Relaxed structures: TaSi2

Films of TaSi2 with (11-20) faces were cut to different thicknesses. Each has the bulk's composition, and bare surfaces. The in-plane lattice was held at the bulk's, and all atoms relaxed.

The (11-20) surface of TaSi2 (P6422), 3.2 Å film, relaxed in r2SCAN:
12
Lattice="6.5553 0 0 0 8.2777 0 0 0 15.3814" pbc="T T F"
Si 2.485 2.289 6.389
Si 1.885 5.988 6.389
Ta 2.185 0 7.3
Si 4.527 3.456 7.423
Si 6.398 4.822 7.423
Ta 0.188 2.069 7.691
Ta 4.182 6.208 7.691
Si 4.527 0.683 7.959
Si 6.398 7.595 7.959
Ta 2.185 4.139 8.081
Si 2.485 1.849 8.993
Si 1.885 6.428 8.993

The (11-20) surface of TaSi2 (P6422), 3.2 Å film, relaxed in PBEsol:
12
Lattice="6.5516 0 0 0 8.2486 0 0 0 15.3814" pbc="T T F"
Si 2.487 2.308 6.389
Si 1.881 5.941 6.389
Ta 2.184 0 7.263
Si 4.52 3.434 7.454
Si 6.4 4.815 7.454
Ta 0.202 2.062 7.691
Ta 4.166 6.186 7.691
Si 4.52 0.69 7.928
Si 6.4 7.558 7.928
Ta 2.184 4.124 8.118
Si 2.487 1.816 8.993
Si 1.881 6.432 8.993

The (11-20) surface of TaSi2 (P6422), 5.6 Å film, relaxed in r2SCAN:
21
Lattice="6.5553 0 0 0 8.2777 0 0 0 17.7628" pbc="T T F"
Si 2.309 2.882 6.415
Si 2.061 5.396 6.415
Ta 2.185 0 6.614
Si 4.421 3.443 7.623
Si 6.505 4.834 7.623
Si 4.36 0.631 7.751
Ta 0.082 2.053 7.77
Ta 4.288 6.224 7.77
Si 0.01 7.647 7.751
Si 2.185 1.291 8.881
Ta 2.185 4.139 8.881
Si 2.185 6.986 8.881
Si 0.01 0.631 10.011
Ta 4.288 2.053 9.992
Ta 0.082 6.224 9.992
Si 4.36 7.647 10.011
Si 6.505 3.443 10.14
Si 4.421 4.834 10.14
Ta 2.185 0 11.149
Si 2.061 2.882 11.347
Si 2.309 5.396 11.347

The (11-20) surface of TaSi2 (P6422), 5.6 Å film, relaxed in PBEsol:
21
Lattice="6.5516 0 0 0 8.2486 0 0 0 17.7628" pbc="T T F"
Si 2.29 2.845 6.438
Si 2.078 5.404 6.438
Ta 2.184 0 6.618
Si 4.414 3.426 7.649
Si 6.505 4.823 7.649
Si 4.357 0.641 7.749
Si 0.011 7.608 7.749
Ta 0.084 2.045 7.761
Ta 4.284 6.203 7.761
Si 2.184 1.297 8.881
Ta 2.184 4.124 8.881
Si 2.184 6.951 8.881
Si 0.011 0.641 10.014
Ta 4.284 2.045 10.002
Ta 0.084 6.203 10.002
Si 4.357 7.608 10.014
Si 6.505 3.426 10.113
Si 4.414 4.823 10.113
Ta 2.184 0 11.145
Si 2.078 2.845 11.325
Si 2.29 5.404 11.325

The (11-20) surface of TaSi2 (P6422), 7.9 Å film, relaxed in r2SCAN:
30
Lattice="6.5553 0 0 0 8.2777 0 0 0 20.1443" pbc="T T F"
Ta 2.185 0 6.615
Si 2.333 2.505 6.559
Si 2.038 5.772 6.559
Si 4.432 3.418 7.602
Si 6.493 4.859 7.602
Si 4.409 0.63 7.675
Si 6.516 7.648 7.675
Ta 0.055 2.079 7.799
Ta 4.316 6.199 7.799
Ta 2.185 4.139 8.72
Si 2.232 1.284 8.897
Si 2.138 6.994 8.897
Si 0.018 0.64 10.023
Si 4.353 7.638 10.023
Ta 4.394 2.069 10.072
Si 0.018 3.499 10.121
Si 4.353 4.779 10.121
Ta 6.532 6.208 10.072
Si 2.232 2.855 11.247
Si 2.138 5.423 11.247
Ta 2.185 0 11.425
Ta 0.055 2.06 12.346
Ta 4.316 6.218 12.346
Si 4.432 0.72 12.542
Si 4.409 3.509 12.469
Si 6.516 4.769 12.469
Si 6.493 7.557 12.542
Ta 2.185 4.139 13.529
Si 2.333 1.633 13.585
Si 2.038 6.644 13.585

The (11-20) surface of TaSi2 (P6422), 7.9 Å film, relaxed in PBEsol:
30
Lattice="6.5516 0 0 0 8.2486 0 0 0 20.1443" pbc="T T F"
Ta 2.184 0 6.625
Si 2.318 2.516 6.567
Si 2.05 5.732 6.567
Si 4.428 3.41 7.621
Si 6.492 4.839 7.621
Si 4.404 0.637 7.669
Si 6.515 7.612 7.669
Ta 0.053 2.072 7.804
Ta 4.314 6.176 7.804
Ta 2.184 4.124 8.732
Si 2.23 1.285 8.902
Si 2.138 6.964 8.902
Si 0.017 0.643 10.027
Si 4.35 7.606 10.027
Ta 4.39 2.062 10.072
Si 0.017 3.482 10.117
Si 4.35 4.767 10.117
Ta 6.529 6.186 10.072
Si 2.23 2.84 11.242
Si 2.138 5.409 11.242
Ta 2.184 0 11.412
Ta 0.053 2.052 12.34
Ta 4.314 6.197 12.34
Si 4.428 0.715 12.523
Si 4.404 3.487 12.475
Si 6.515 4.761 12.475
Si 6.492 7.534 12.523
Ta 2.184 4.124 13.519
Si 2.318 1.608 13.577
Si 2.05 6.641 13.577

The (11-20) surface of TaSi2 (P6422), 10.3 Å film, relaxed in r2SCAN:
39
Lattice="6.5553 0 0 0 8.2777 0 0 0 22.5257" pbc="T T F"
Ta 2.185 0 6.603
Si 2.289 2.519 6.578
Si 2.081 5.758 6.578
Si 4.412 3.43 7.61
Si 6.513 4.847 7.61
Si 4.406 0.621 7.67
Si 6.52 7.657 7.67
Ta 0.029 2.083 7.801
Ta 4.341 6.194 7.801
Ta 2.185 4.139 8.798
Si 2.215 1.286 8.887
Si 2.156 6.992 8.887
Si 0.003 0.651 9.996
Si 4.367 7.627 9.996
Ta 4.38 2.075 10.083
Si 0.004 3.49 10.101
Si 4.366 4.788 10.101
Ta 6.545 6.203 10.083
Ta 2.185 0 11.263
Si 2.185 2.826 11.263
Si 2.185 5.451 11.263
Ta 6.545 2.075 12.443
Si 4.366 3.49 12.424
Si 0.004 4.788 12.424
Ta 4.38 6.203 12.443
Si 4.367 0.651 12.529
Si 0.003 7.627 12.529
Si 2.156 1.286 13.639
Si 2.215 6.992 13.639
Ta 2.185 4.139 13.727
Ta 4.341 2.083 14.725
Ta 0.029 6.194 14.725
Si 6.52 0.621 14.856
Si 6.513 3.43 14.916
Si 4.412 4.847 14.916
Si 4.406 7.657 14.856
Ta 2.185 0 15.923
Si 2.081 2.519 15.948
Si 2.289 5.758 15.948

The (11-20) surface of TaSi2 (P6422), 10.3 Å film, relaxed in PBEsol:
39
Lattice="6.5516 0 0 0 8.2486 0 0 0 22.5257" pbc="T T F"
Ta 2.184 0 6.614
Si 2.281 2.533 6.583
Si 2.086 5.715 6.583
Si 4.408 3.419 7.628
Si 6.511 4.83 7.628
Si 4.401 0.628 7.669
Si 6.518 7.621 7.669
Ta 0.032 2.075 7.805
Ta 4.336 6.173 7.805
Ta 2.184 4.124 8.809
Si 2.214 1.287 8.893
Si 2.154 6.962 8.893
Si 0.003 0.655 10.005
Si 4.365 7.594 10.005
Ta 4.375 2.067 10.09
Si 0.003 3.472 10.1
Si 4.364 4.777 10.1
Ta 6.544 6.182 10.09
Ta 2.184 0 11.263
Si 2.184 2.81 11.263
Si 2.184 5.439 11.263
Ta 6.544 2.067 12.436
Si 4.364 3.472 12.426
Si 0.003 4.777 12.426
Ta 4.375 6.182 12.436
Si 4.365 0.655 12.521
Si 0.003 7.594 12.521
Si 2.154 1.287 13.633
Si 2.214 6.962 13.633
Ta 2.184 4.124 13.716
Ta 4.336 2.075 14.721
Ta 0.032 6.173 14.721
Si 6.518 0.628 14.857
Si 6.511 3.419 14.898
Si 4.408 4.83 14.898
Si 4.401 7.621 14.857
Ta 2.184 0 15.911
Si 2.086 2.533 15.942
Si 2.281 5.715 15.942
